Relaxed structures: Sn2GeSi2

Biaxial strain was applied to Sn2GeSi2 in the (0001) plane. Positive strain is tensile. The atoms and the rest of the lattice relaxed, so that the only stress is the imposed one.

Sn2GeSi2 (R3m), relaxed in PBEsol (VASP):
{"group": "R3m", "cell": {"a": 4.194, "c": 51.429}, "sites": [["Ge", "3a", 0, 0, 0.4517], ["Ge", "3a", 0, 0, 0.7024], ["Si", "3a", 0, 0, 0.0494], ["Si", "3a", 0, 0, 0.3002], ["Si", "3a", 0, 0, 0.4981], ["Si", "3a", 0, 0, 0.8991], ["Sn", "3a", 0, 0, 0.0998], ["Sn", "3a", 0, 0, 0.2498], ["Sn", "3a", 0, 0, 0.6508], ["Sn", "3a", 0, 0, 0.8487]]}

Sn2GeSi2 (R3m), relaxed in LDA (CP2K):
{"group": "R3m", "cell": {"a": 4.139, "c": 50.722}, "sites": [["Ge", "3a", 0, 0, 0.4515], ["Ge", "3a", 0, 0, 0.7023], ["Si", "3a", 0, 0, 0.0495], ["Si", "3a", 0, 0, 0.3002], ["Si", "3a", 0, 0, 0.4982], ["Si", "3a", 0, 0, 0.8992], ["Sn", "3a", 0, 0, 0.0999], ["Sn", "3a", 0, 0, 0.2498], ["Sn", "3a", 0, 0, 0.6508], ["Sn", "3a", 0, 0, 0.8487]]}

Sn2GeSi2 (R3m), -2% biaxial strain in the (0001) plane, relaxed in PBEsol (VASP):
{"group": "R3m", "cell": {"a": 4.11, "c": 51.937}, "sites": [["Ge", "3a", 0, 0, 0.2978], ["Ge", "3a", 0, 0, 0.548], ["Si", "3a", 0, 0, 0.1012], ["Si", "3a", 0, 0, 0.5022], ["Si", "3a", 0, 0, 0.7], ["Si", "3a", 0, 0, 0.9505], ["Sn", "3a", 0, 0, 0.1509], ["Sn", "3a", 0, 0, 0.3488], ["Sn", "3a", 0, 0, 0.7499], ["Sn", "3a", 0, 0, 0.9006]]}

Sn2GeSi2 (R3m), -2% biaxial strain in the (0001) plane, relaxed in LDA (CP2K):
{"group": "R3m", "cell": {"a": 4.057, "c": 51.17}, "sites": [["Ge", "3a", 0, 0, 0.4518], ["Ge", "3a", 0, 0, 0.7021], ["Si", "3a", 0, 0, 0.0496], ["Si", "3a", 0, 0, 0.3], ["Si", "3a", 0, 0, 0.4979], ["Si", "3a", 0, 0, 0.8989], ["Sn", "3a", 0, 0, 0.0996], ["Sn", "3a", 0, 0, 0.2501], ["Sn", "3a", 0, 0, 0.6511], ["Sn", "3a", 0, 0, 0.849]]}

Sn2GeSi2 (R3m), -1% biaxial strain in the (0001) plane, relaxed in PBEsol (VASP):
{"group": "R3m", "cell": {"a": 4.152, "c": 51.673}, "sites": [["Ge", "3a", 0, 0, 0.4518], ["Ge", "3a", 0, 0, 0.7023], ["Si", "3a", 0, 0, 0.0494], ["Si", "3a", 0, 0, 0.3001], ["Si", "3a", 0, 0, 0.498], ["Si", "3a", 0, 0, 0.899], ["Sn", "3a", 0, 0, 0.0996], ["Sn", "3a", 0, 0, 0.2499], ["Sn", "3a", 0, 0, 0.651], ["Sn", "3a", 0, 0, 0.8489]]}

Sn2GeSi2 (R3m), -1% biaxial strain in the (0001) plane, relaxed in LDA (CP2K):
{"group": "R3m", "cell": {"a": 4.098, "c": 50.94}, "sites": [["Ge", "3a", 0, 0, 0.2978], ["Ge", "3a", 0, 0, 0.5484], ["Si", "3a", 0, 0, 0.101], ["Si", "3a", 0, 0, 0.502], ["Si", "3a", 0, 0, 0.6999], ["Si", "3a", 0, 0, 0.9505], ["Sn", "3a", 0, 0, 0.1512], ["Sn", "3a", 0, 0, 0.3491], ["Sn", "3a", 0, 0, 0.7501], ["Sn", "3a", 0, 0, 0.9002]]}

Sn2GeSi2 (R3m), +1% biaxial strain in the (0001) plane, relaxed in PBEsol (VASP):
{"group": "R3m", "cell": {"a": 4.236, "c": 51.197}, "sites": [["Ge", "3a", 0, 0, 0.2975], ["Ge", "3a", 0, 0, 0.5485], ["Si", "3a", 0, 0, 0.1007], ["Si", "3a", 0, 0, 0.5017], ["Si", "3a", 0, 0, 0.6997], ["Si", "3a", 0, 0, 0.9507], ["Sn", "3a", 0, 0, 0.1514], ["Sn", "3a", 0, 0, 0.3494], ["Sn", "3a", 0, 0, 0.7504], ["Sn", "3a", 0, 0, 0.8999]]}

Sn2GeSi2 (R3m), +1% biaxial strain in the (0001) plane, relaxed in LDA (CP2K):
{"group": "R3m", "cell": {"a": 4.181, "c": 50.511}, "sites": [["Ge", "3a", 0, 0, 0.2977], ["Ge", "3a", 0, 0, 0.5486], ["Si", "3a", 0, 0, 0.1007], ["Si", "3a", 0, 0, 0.5017], ["Si", "3a", 0, 0, 0.6996], ["Si", "3a", 0, 0, 0.9506], ["Sn", "3a", 0, 0, 0.1514], ["Sn", "3a", 0, 0, 0.3494], ["Sn", "3a", 0, 0, 0.7504], ["Sn", "3a", 0, 0, 0.8999]]}

Sn2GeSi2 (R3m), +2% biaxial strain in the (0001) plane, relaxed in PBEsol (VASP):
{"group": "R3m", "cell": {"a": 4.277, "c": 50.973}, "sites": [["Ge", "3a", 0, 0, 0.4514], ["Ge", "3a", 0, 0, 0.7025], ["Si", "3a", 0, 0, 0.0493], ["Si", "3a", 0, 0, 0.3004], ["Si", "3a", 0, 0, 0.4984], ["Si", "3a", 0, 0, 0.8994], ["Sn", "3a", 0, 0, 0.1003], ["Sn", "3a", 0, 0, 0.2494], ["Sn", "3a", 0, 0, 0.6504], ["Sn", "3a", 0, 0, 0.8484]]}

Sn2GeSi2 (R3m), +2% biaxial strain in the (0001) plane, relaxed in LDA (CP2K):
{"group": "R3m", "cell": {"a": 4.222, "c": 50.306}, "sites": [["Ge", "3a", 0, 0, 0.2976], ["Ge", "3a", 0, 0, 0.5487], ["Si", "3a", 0, 0, 0.1006], ["Si", "3a", 0, 0, 0.5016], ["Si", "3a", 0, 0, 0.6995], ["Si", "3a", 0, 0, 0.9506], ["Sn", "3a", 0, 0, 0.1515], ["Sn", "3a", 0, 0, 0.3496], ["Sn", "3a", 0, 0, 0.7505], ["Sn", "3a", 0, 0, 0.8997]]}

Sn2GeSi2 (R3m), +2% biaxial strain in the (0001) plane, other dimensions held, relaxed in PBEsol (VASP):
{"group": "R3m", "cell": {"a": 4.277, "c": 51.429}, "sites": [["Ge", "3a", 0, 0, 0.4515], ["Ge", "3a", 0, 0, 0.7025], ["Si", "3a", 0, 0, 0.0494], ["Si", "3a", 0, 0, 0.3003], ["Si", "3a", 0, 0, 0.4983], ["Si", "3a", 0, 0, 0.8993], ["Sn", "3a", 0, 0, 0.1002], ["Sn", "3a", 0, 0, 0.2495], ["Sn", "3a", 0, 0, 0.6504], ["Sn", "3a", 0, 0, 0.8485]]}

Sn2GeSi2 (R3m), +2% biaxial strain in the (0001) plane, other dimensions held, relaxed in LDA (CP2K):
{"group": "R3m", "cell": {"a": 4.222, "c": 50.726}, "sites": [["Ge", "3a", 0, 0, 0.2977], ["Ge", "3a", 0, 0, 0.5486], ["Si", "3a", 0, 0, 0.1007], ["Si", "3a", 0, 0, 0.5016], ["Si", "3a", 0, 0, 0.6996], ["Si", "3a", 0, 0, 0.9505], ["Sn", "3a", 0, 0, 0.1515], ["Sn", "3a", 0, 0, 0.3495], ["Sn", "3a", 0, 0, 0.7505], ["Sn", "3a", 0, 0, 0.8998]]}
